Relaxed structures: MgO

In MgO, one O atom in 24 (site 2 of 3) was replaced by P, Cl or As. All runs used one cell of 48 atoms, in which the atoms and the lattice relaxed.

P substituting for O (site 2 of 3) in MgO (Ibam), 1 in 24, spin-polarized, relaxed in r2SCAN:
48
Lattice="-6.1974 -0.0402 -4.2498 -6.1921 0.0079 4.2418 -3.0705 10.7563 -2.064" pbc="T T T"
Mg -7.042 2.43 -4.319
P -8.21 4.468 -4.23
Mg -10.282 7.951 -4.186
O -8.261 8.089 -4.184
O -11.348 9.646 -4.191
Mg -7.211 9.766 -4.186
Mg -7.071 6.519 -4.124
O -4.22 4.489 -2.177
Mg -8.242 0.941 -2.139
O -4.084 1.025 -2.121
O -7.205 2.675 -2.105
Mg -5.166 2.708 -2.133
Mg -11.371 6.249 -2.072
Mg -5.148 6.276 -2.066
O -10.287 7.971 -2.08
O -4.09 7.989 -2.051
O -13.424 9.723 -2.077
Mg -11.369 9.657 -2.088
Mg -5.18 9.661 -2.058
O -7.231 9.759 -2.063
O -10.406 4.477 -2.035
O -7.174 6.383 -1.99
Mg -8.279 8.066 -2.048
Mg -8.276 4.576 -1.902
O -8.215 0.929 -0.03
O -1.974 0.896 -0.015
Mg -10.24 0.982 -0.021
Mg -4.048 1.043 -0.012
O -11.295 2.637 -0.012
Mg -7.188 2.632 -0.025
O -5.19 2.711 -0.018
Mg -10.447 4.489 0.016
O -8.263 4.491 0.018
Mg -4.378 4.507 0.019
O -11.312 6.331 0.044
O -11.357 9.669 0.04
O -5.21 6.29 0.064
Mg -7.215 6.354 0.065
Mg -10.269 8.017 0.052
O -8.277 8.07 0.068
Mg -7.197 9.759 0.051
Mg -8.287 4.404 1.938
O -7.151 2.611 2.031
Mg -8.233 0.938 2.087
O -4.08 1.037 2.095
Mg -5.133 2.722 2.106
O -7.228 6.309 2.152
Mg -8.276 8.057 2.183

P substituting for O (site 2 of 3) in MgO (Ibam), 1 in 24, spin-polarized, relaxed in PBEsol:
48
Lattice="-6.2146 -0.0403 -4.2591 -6.2065 0.0081 4.2471 -3.0791 10.7742 -2.0684" pbc="T T T"
Mg -7.066 2.439 -4.324
P -8.23 4.48 -4.243
Mg -10.31 7.961 -4.196
O -8.285 8.105 -4.193
O -11.378 9.661 -4.202
Mg -7.23 9.783 -4.195
Mg -7.091 6.532 -4.132
O -4.227 4.496 -2.18
Mg -8.266 0.942 -2.146
O -4.095 1.028 -2.126
O -7.224 2.681 -2.112
Mg -5.179 2.714 -2.138
Mg -11.4 6.257 -2.08
Mg -5.162 6.285 -2.071
O -10.314 7.983 -2.086
O -4.101 8 -2.056
Mg -8.301 8.079 -2.055
O -13.46 9.739 -2.085
Mg -11.401 9.672 -2.095
Mg -5.196 9.674 -2.062
O -7.251 9.775 -2.068
O -10.423 4.485 -2.048
O -7.193 6.389 -1.998
Mg -8.294 4.581 -1.911
O -8.236 0.932 -0.032
O -1.979 0.896 -0.015
Mg -10.266 0.985 -0.024
Mg -4.055 1.048 -0.012
O -11.324 2.645 -0.016
Mg -7.208 2.639 -0.026
O -5.206 2.716 -0.02
Mg -10.472 4.496 0.011
O -8.288 4.499 0.015
Mg -4.382 4.514 0.014
O -11.339 6.338 0.039
Mg -10.296 8.03 0.049
O -11.386 9.686 0.037
Mg -7.214 9.774 0.05
O -5.226 6.299 0.063
Mg -7.235 6.361 0.062
O -8.299 8.082 0.067
Mg -8.312 4.41 1.938
O -7.171 2.624 2.035
Mg -8.254 0.942 2.09
O -4.092 1.038 2.098
Mg -5.146 2.728 2.107
O -7.246 6.314 2.155
Mg -8.297 8.069 2.186

Cl substituting for O (site 2 of 3) in MgO (Ibam), 1 in 24, relaxed in r2SCAN:
48
Lattice="-6.2194 -0.0053 -4.223 -6.22 -0.0054 4.224 -3.1001 10.7441 -2.1115" pbc="T T T"
Mg -7.057 2.417 -4.224
Cl -8.286 4.482 -4.223
Mg -7.082 6.546 -4.224
Mg -10.35 8.017 -4.223
O -8.325 8.043 -4.224
O -11.432 9.676 -4.219
Mg -7.283 9.764 -4.224
Mg -8.293 0.968 -2.1
O -4.12 1.046 -2.107
O -7.219 2.723 -2.115
Mg -5.167 2.722 -2.11
O -10.362 4.501 -2.116
O -4.142 4.506 -2.107
Mg -11.392 6.268 -2.111
O -7.232 6.272 -2.119
Mg -5.172 6.272 -2.112
O -10.341 7.976 -2.115
Mg -8.33 8.032 -2.102
O -4.124 7.98 -2.107
O -13.48 9.709 -2.113
Mg -11.423 9.684 -2.112
O -7.272 9.713 -2.109
Mg -5.212 9.681 -2.11
Mg -8.277 4.49 -1.915
Mg -10.327 0.996 -0.004
O -8.283 0.989 0.002
Mg -4.138 1.001 0.004
O -2.077 0.961 -0.002
Mg -7.222 2.644 0.001
O -11.354 2.733 0
O -5.224 2.724 0.001
Mg -10.397 4.5 0
O -8.287 4.5 0.001
Mg -4.444 4.503 0.001
O -11.364 6.269 0
Mg -7.236 6.334 0.001
O -5.229 6.283 0.001
Mg -10.327 8.023 0.001
O -8.319 8.004 0.001
O -11.443 9.663 -0.003
Mg -7.268 9.737 0.001
Mg -8.277 4.49 1.917
Mg -8.292 0.967 2.102
O -4.12 1.041 2.108
O -7.219 2.723 2.116
Mg -5.168 2.72 2.111
O -7.233 6.272 2.12
Mg -8.33 8.037 2.103

Cl substituting for O (site 2 of 3) in MgO (Ibam), 1 in 24, relaxed in PBEsol:
48
Lattice="-6.2274 -0.0046 -4.233 -6.2281 -0.0047 4.234 -3.1053 10.7799 -2.1165" pbc="T T T"
Mg -7.071 2.434 -4.234
Cl -8.299 4.501 -4.233
Mg -7.091 6.572 -4.234
Mg -10.365 8.043 -4.232
O -8.338 8.075 -4.234
O -11.442 9.714 -4.229
Mg -7.291 9.795 -4.234
Mg -8.305 0.975 -2.106
O -4.131 1.045 -2.112
O -7.23 2.732 -2.124
Mg -5.173 2.733 -2.115
O -10.374 4.515 -2.123
O -4.146 4.52 -2.109
Mg -11.406 6.289 -2.116
O -7.244 6.293 -2.126
Mg -5.178 6.292 -2.117
O -10.357 8.006 -2.12
O -4.131 8.01 -2.112
Mg -8.34 8.057 -2.107
O -13.504 9.747 -2.118
Mg -11.44 9.716 -2.116
O -7.286 9.748 -2.114
Mg -5.222 9.711 -2.116
Mg -8.287 4.506 -1.921
Mg -10.338 1.002 -0.004
O -8.289 0.99 0.002
Mg -4.141 1.004 0.004
O -2.073 0.959 -0.002
O -11.368 2.739 0
Mg -7.234 2.658 0.001
O -5.231 2.727 0.001
Mg -10.411 4.514 0
O -8.296 4.513 0.001
Mg -4.457 4.517 0.001
O -11.375 6.289 0.001
O -5.235 6.307 0.001
Mg -7.247 6.356 0.001
Mg -10.342 8.048 0
O -8.329 8.034 0.002
O -11.452 9.702 -0.003
Mg -7.276 9.768 0.001
Mg -8.287 4.507 1.923
Mg -8.304 0.974 2.107
O -4.131 1.04 2.113
O -7.231 2.732 2.125
Mg -5.173 2.731 2.116
O -7.245 6.293 2.128
Mg -8.34 8.061 2.108

As substituting for O (site 2 of 3) in MgO (Ibam), 1 in 24, spin-polarized, relaxed in r2SCAN:
48
Lattice="-6.2035 -0.0447 -4.258 -6.2012 0.0087 4.2544 -3.0704 10.7822 -2.0616" pbc="T T T"
Mg -7.021 2.374 -4.339
As -8.176 4.465 -4.232
Mg -10.293 7.966 -4.186
O -8.273 8.124 -4.184
O -11.368 9.656 -4.191
Mg -7.224 9.799 -4.188
Mg -7.061 6.581 -4.117
O -4.232 4.497 -2.183
Mg -8.247 0.927 -2.142
O -4.079 1.029 -2.124
O -7.204 2.655 -2.105
Mg -5.167 2.709 -2.134
Mg -11.388 6.267 -2.067
Mg -5.15 6.292 -2.06
O -10.3 7.988 -2.076
Mg -11.39 9.668 -2.085
Mg -5.195 9.671 -2.053
O -13.444 9.751 -2.073
O -7.244 9.79 -2.06
O -10.435 4.491 -2.023
O -7.18 6.422 -1.98
O -4.094 8.008 -2.047
Mg -8.293 8.099 -2.04
Mg -8.303 4.606 -1.876
O -8.22 0.914 -0.029
O -1.969 0.873 -0.016
Mg -10.239 0.98 -0.02
Mg -4.042 1.048 -0.011
O -11.295 2.628 -0.009
Mg -7.189 2.619 -0.027
O -5.192 2.715 -0.015
Mg -10.491 4.499 0.024
O -8.265 4.5 0.024
Mg -4.399 4.517 0.029
O -11.382 9.681 0.048
O -5.214 6.306 0.07
O -11.318 6.357 0.056
Mg -7.22 6.387 0.077
Mg -10.28 8.04 0.063
O -8.291 8.104 0.077
Mg -7.208 9.791 0.059
Mg -8.304 4.399 1.925
O -7.151 2.59 2.03
Mg -8.24 0.923 2.088
O -4.076 1.042 2.098
Mg -5.133 2.725 2.11
O -7.233 6.35 2.156
Mg -8.29 8.089 2.195

As substituting for O (site 2 of 3) in MgO (Ibam), 1 in 24, spin-polarized, relaxed in PBEsol:
48
Lattice="-6.2167 -0.0466 -4.2677 -6.2125 0.0096 4.2612 -3.0761 10.8134 -2.063" pbc="T T T"
Mg -7.038 2.377 -4.347
As -8.167 4.489 -4.247
Mg -10.316 7.985 -4.193
O -8.294 8.152 -4.19
O -11.392 9.682 -4.199
Mg -7.242 9.83 -4.194
Mg -7.068 6.616 -4.121
O -4.235 4.507 -2.188
Mg -8.266 0.927 -2.148
O -4.09 1.032 -2.13
O -7.222 2.664 -2.114
Mg -5.177 2.719 -2.139
Mg -11.409 6.282 -2.072
Mg -5.157 6.306 -2.061
O -10.322 8.01 -2.079
Mg -11.415 9.694 -2.089
Mg -5.21 9.695 -2.055
O -13.474 9.779 -2.076
O -7.263 9.82 -2.061
O -10.448 4.501 -2.034
O -7.193 6.44 -1.983
O -4.104 8.029 -2.049
Mg -8.311 8.122 -2.042
Mg -8.319 4.619 -1.885
O -8.234 0.915 -0.032
O -1.975 0.873 -0.017
Mg -10.259 0.983 -0.023
Mg -4.051 1.053 -0.012
O -11.316 2.636 -0.012
Mg -7.205 2.629 -0.028
O -5.2 2.725 -0.018
Mg -10.515 4.51 0.02
O -8.279 4.512 0.021
Mg -4.389 4.53 0.033
O -11.406 9.708 0.049
O -5.222 6.321 0.073
O -11.334 6.373 0.056
Mg -7.234 6.402 0.078
Mg -10.299 8.063 0.064
O -8.306 8.125 0.08
Mg -7.224 9.819 0.061
Mg -8.332 4.403 1.927
O -7.168 2.597 2.033
Mg -8.257 0.925 2.091
O -4.088 1.044 2.102
Mg -5.144 2.735 2.113
O -7.248 6.367 2.167
Mg -8.307 8.112 2.202
